Relaxed structures: RuB2

One point defect at a time was put into RuB2: B vacancy; Ru vacancy; B-on-Ru antisite. The perfect cell has 24 atoms. Its lattice was held, and the atoms relaxed.

A neutral B-on-Ru antisite in RuB2 (Pmmn), 24-atom cell, relaxed in r2SCAN:
{"group": "Fmm2", "cell": {"a": 9.286, "b": 11.47, "c": 8.077}, "sites": [["B", "4a", 0, 0, 0.648], ["B", "8d", 0.0898, 0, 0.3276], ["B", "8d", 0.0965, 0, 0.819], ["B", "16e", 0.0994, 0.2484, 0.3117], ["B", "16e", 0.1454, 0.1187, 0.6743], ["B", "16e", 0.1554, 0.1203, 0.179], ["Ru", "4a", 0, 0, 0.0758], ["Ru", "8c", 0, 0.2472, 0.0693], ["Ru", "16e", 0.2489, 0.1257, 0.9211]]}

A neutral B-on-Ru antisite in RuB2 (Pmmn), 24-atom cell, relaxed in PBEsol:
{"group": "Fmm2", "cell": {"a": 9.25, "b": 11.399, "c": 8.047}, "sites": [["B", "4a", 0, 0, 0.6435], ["B", "8d", 0.0904, 0, 0.3291], ["B", "8d", 0.0964, 0, 0.8182], ["B", "16e", 0.0994, 0.2486, 0.3117], ["B", "16e", 0.1454, 0.1188, 0.674], ["B", "16e", 0.1552, 0.1204, 0.1794], ["Ru", "4a", 0, 0, 0.0754], ["Ru", "8c", 0, 0.247, 0.0685], ["Ru", "16e", 0.2486, 0.1257, 0.9223]]}
